Relaxed structures: Ba2Ag2S2Se

In Ba2Ag2S2Se, one S atom in 10 was replaced by Te or I. All runs used one cell of 35 atoms, in which the atoms and the lattice relaxed.

Ba2Ag2S2Se (P-1), relaxed in r2SCAN:
{"group": "P-1", "cell": {"a": 4.462, "b": 6.312, "c": 7.774, "alpha": 106.72, "beta": 106.65, "gamma": 90.03}, "sites": [["Ag", "2i", 0.0924, 0.6892, 0.1848], ["Ba", "2i", 0.3405, 0.8074, 0.681], ["S", "2i", 0.3246, 0.3036, 0.649], ["Se", "1a", 0, 0, 0]]}

Ba2Ag2S2Se (P-1), relaxed in PBEsol:
{"group": "P-1", "cell": {"a": 4.388, "b": 6.217, "c": 7.643, "alpha": 106.45, "beta": 106.65, "gamma": 90.06}, "sites": [["Ag", "2i", 0.0934, 0.691, 0.1871], ["Ba", "2i", 0.3404, 0.8058, 0.6811], ["S", "2i", 0.3249, 0.3022, 0.649], ["Se", "1a", 0, 0, 0]]}

Ba2Ag2S2Se (P-1), relaxed in r2SCAN+D4:
{"group": "P-1", "cell": {"a": 4.448, "b": 6.282, "c": 7.739, "alpha": 106.85, "beta": 106.67, "gamma": 90.03}, "sites": [["Ag", "2i", 0.0917, 0.6872, 0.1834], ["Ba", "2i", 0.3403, 0.8076, 0.6806], ["S", "2i", 0.3249, 0.3042, 0.6494], ["Se", "1a", 0, 0, 0]]}

Te substituting for S in Ba2Ag2S2Se (P-1), 1 in 10, relaxed in r2SCAN:
35
Lattice="7.435 6.7401 -0.0848 5.5365 -6.7367 6.0266 1.8932 -8.9844 -6.1127" pbc="T T T"
Se 1.914 -8.975 -6.101
Ba 3.908 -6.706 -4.945
Ag 7.584 -6.467 -4.345
S 6.146 -4.414 -4.314
Ag 7.386 -2.184 -4.324
Ag 9.424 -2.273 -2.097
S 10.584 -8.97 -1.952
Ag 2.02 -4.476 -1.992
S 10.576 -4.54 -2.005
S 3.162 -6.756 -1.893
Ag 9.327 -6.758 -1.93
S 3.218 -2.225 -1.882
Ba 5.468 0.014 -1.384
Ba 12.86 -6.722 -1.345
Ba 5.413 -4.547 -1.264
Ba 5.307 -9.005 -0.99
Se 7.45 -2.276 -0.258
Se 7.461 2.288 -0.271
Se 7.397 -11.233 0.041
Se 7.385 -6.75 0.013
Ba 9.432 -8.969 1.077
Ba 9.388 -4.487 1.059
Ba 2.005 -2.291 1.125
Ba 9.325 -0.003 1.068
S 11.651 -6.709 1.633
Ag 5.668 -2.547 1.75
S 4.193 -4.576 1.772
Ag 12.865 -4.472 1.816
S 11.576 -2.25 1.801
Ag 5.426 -6.786 1.879
Te 4.6 -0.01 1.991
Ag 7.513 -6.734 4.139
S 8.65 -4.453 4.129
Ag 7.412 -2.203 4.17
Ba 10.9 -2.195 4.811

Te substituting for S in Ba2Ag2S2Se (P-1), 1 in 10, relaxed in PBEsol:
35
Lattice="7.2994 6.6303 -0.0736 5.444 -6.6271 5.9511 1.8484 -8.8356 -6.0211" pbc="T T T"
Se 1.873 -8.827 -6.001
Ba 3.844 -6.603 -4.851
Ag 7.459 -6.344 -4.282
S 6.036 -4.336 -4.251
Ag 7.228 -2.138 -4.255
Ag 9.267 -2.237 -2.06
S 10.373 -4.471 -1.959
Ag 2.003 -4.403 -1.972
S 10.374 -8.822 -1.894
S 3.104 -6.65 -1.852
Ag 9.155 -6.648 -1.88
S 3.16 -2.186 -1.837
Ba 5.36 0.024 -1.372
Ba 12.628 -6.613 -1.311
Ba 5.318 -4.477 -1.246
Ba 5.209 -8.869 -0.964
Se 7.311 -2.229 -0.27
Se 7.329 2.258 -0.285
Se 7.245 -6.645 0.031
Se 7.259 -11.06 0.088
Ba 9.257 -8.823 1.091
Ba 9.204 -4.407 1.064
Ba 1.976 -2.252 1.119
Ba 9.137 0.002 1.075
S 11.433 -6.594 1.614
S 4.12 -4.503 1.743
Ag 5.581 -2.522 1.724
Ag 12.602 -4.392 1.82
S 11.353 -2.21 1.79
Ag 5.304 -6.681 1.85
Te 4.569 -0.011 1.984
Ag 7.391 -6.626 4.104
S 8.476 -4.374 4.087
Ag 7.27 -2.163 4.139
Ba 10.701 -2.152 4.755

Te substituting for S in Ba2Ag2S2Se (P-1), 1 in 10, relaxed in r2SCAN+D4:
35
Lattice="7.3977 6.7184 -0.0926 5.5013 -6.7143 5.9853 1.8907 -8.9556 -6.0808" pbc="T T T"
Se 1.914 -8.947 -6.066
Ba 3.908 -6.691 -4.919
Ag 7.572 -6.441 -4.33
S 6.125 -4.402 -4.295
Ag 7.357 -2.173 -4.294
Ag 9.38 -2.268 -2.118
S 10.531 -8.938 -1.953
Ag 2.018 -4.463 -2.009
S 10.523 -4.53 -2.012
S 3.151 -6.738 -1.888
Ag 9.27 -6.738 -1.932
S 3.207 -2.215 -1.875
Ba 12.798 -6.7 -1.351
Ba 5.433 0.02 -1.384
Ba 5.386 -4.537 -1.264
Ba 5.278 -8.982 -0.985
Se 7.412 -2.267 -0.285
Se 7.428 2.287 -0.3
Se 7.344 -6.732 0.014
Se 7.358 -11.202 0.056
Ba 9.336 -4.469 1.039
Ba 9.268 0 1.048
Ba 9.387 -8.941 1.062
Ba 2.002 -2.283 1.114
S 11.586 -6.686 1.608
Ag 5.654 -2.55 1.733
S 4.168 -4.561 1.756
Ag 12.79 -4.454 1.816
S 11.504 -2.239 1.78
Ag 5.394 -6.766 1.879
Te 4.605 -0.012 1.99
Ag 7.46 -6.712 4.09
S 8.589 -4.432 4.09
Ag 7.35 -2.188 4.138
Ba 10.831 -2.182 4.771

I substituting for S in Ba2Ag2S2Se (P-1), 1 in 10, relaxed in r2SCAN:
35
Lattice="7.4172 6.7499 0.0173 5.6155 -6.7557 6.1155 1.8133 -9.0068 -6.1014" pbc="T T T"
Se 9.24 -2.27 -6.022
Ba 3.719 -6.654 -4.903
S 5.953 -4.4 -4.245
Ag 7.262 -2.186 -4.179
Ag 7.73 -6.1 -4.119
Ag 1.921 -4.487 -2.008
Ag 9.314 -2.287 -1.997
S 10.593 -9.006 -1.761
S 3.11 -6.779 -1.83
Ag 9.406 -6.759 -1.835
S 10.588 -4.514 -1.838
S 3.171 -2.229 -1.81
Ba 5.499 -0.004 -1.424
Ba 12.869 -6.767 -1.193
Ba 5.333 -4.526 -1.192
Ba 5.26 -9.005 -0.946
Se 7.379 -2.275 -0.111
Se 7.387 -11.226 -0.004
Se 7.367 -6.737 -0.002
Se 7.411 2.22 -0.044
Ba 9.352 -8.97 1.2
Ba 9.363 -4.494 1.21
Ba 1.971 -2.349 1.161
Ba 9.303 -0.066 1.253
S 11.618 -6.715 1.716
S 4.128 -4.627 1.807
Ag 5.46 -6.805 1.918
S 11.59 -2.273 1.939
I 4.532 0.028 1.934
Ag 12.938 -4.505 1.97
Ag 5.942 -2.939 2.006
Ag 7.547 -2.256 4.197
Ag 7.575 -6.75 4.3
S 8.801 -4.527 4.334
Ba 10.982 -2.23 4.967

I substituting for S in Ba2Ag2S2Se (P-1), 1 in 10, relaxed in PBEsol:
35
Lattice="7.2701 6.638 0.0271 5.5075 -6.6383 6.0376 1.7647 -8.8526 -6.0138" pbc="T T T"
Se 9.048 -2.231 -5.908
Ba 3.643 -6.546 -4.815
S 5.835 -4.325 -4.187
Ag 7.504 -6.084 -4.05
Ag 7.091 -2.151 -4.112
Ag 1.886 -4.408 -1.961
Ag 9.154 -2.241 -1.965
S 3.034 -6.653 -1.796
Ag 9.218 -6.639 -1.804
S 10.372 -4.432 -1.784
S 3.088 -2.194 -1.772
S 10.361 -8.854 -1.721
Ba 5.372 -0.001 -1.413
Ba 12.615 -6.656 -1.164
Ba 5.237 -4.439 -1.178
Ba 5.154 -8.845 -0.935
Se 7.24 -2.212 -0.109
Se 7.235 -11.034 0.007
Se 7.222 -6.616 -0.004
Se 7.256 2.168 -0.045
Ba 9.154 -8.812 1.209
Ba 9.166 -4.407 1.209
Ba 1.918 -2.319 1.168
Ba 9.13 -0.052 1.259
S 11.395 -6.597 1.699
S 4.079 -4.539 1.791
Ag 5.36 -6.691 1.905
Ag 12.65 -4.423 1.948
S 11.376 -2.23 1.927
I 4.488 0.006 1.914
Ag 5.762 -2.78 1.955
Ag 7.415 -6.635 4.247
Ag 7.418 -2.216 4.173
S 8.599 -4.44 4.28
Ba 10.781 -2.19 4.912

I substituting for S in Ba2Ag2S2Se (P-1), 1 in 10, relaxed in r2SCAN+D4:
35
Lattice="7.3806 6.7252 0.0147 5.5833 -6.7284 6.0809 1.8045 -8.9719 -6.0702" pbc="T T T"
Se 9.195 -2.26 -5.989
Ba 3.709 -6.634 -4.877
S 5.917 -4.384 -4.233
Ag 7.685 -6.089 -4.083
Ag 7.224 -2.176 -4.148
Ag 1.912 -4.469 -1.995
Ag 9.269 -2.278 -2.012
S 10.542 -8.968 -1.755
S 3.096 -6.75 -1.822
Ag 9.355 -6.731 -1.831
S 10.539 -4.495 -1.83
S 3.151 -2.219 -1.804
Ba 5.463 -0.003 -1.42
Ba 12.807 -6.74 -1.195
Ba 5.307 -4.507 -1.195
Ba 5.232 -8.967 -0.942
Se 7.343 -2.261 -0.125
Se 7.348 -11.182 -0.001
Se 7.327 -6.707 -0.007
Se 7.371 2.21 -0.048
Ba 9.301 -8.931 1.191
Ba 9.308 -4.471 1.201
Ba 1.961 -2.339 1.158
Ba 9.257 -0.065 1.243
S 11.551 -6.685 1.698
S 4.104 -4.609 1.791
Ag 5.449 -6.776 1.937
S 11.532 -2.261 1.93
I 4.528 0.019 1.93
Ag 12.859 -4.486 1.956
Ag 5.904 -2.918 1.986
Ag 7.508 -6.722 4.245
Ag 7.513 -2.242 4.176
S 8.75 -4.508 4.307
Ba 10.928 -2.219 4.941
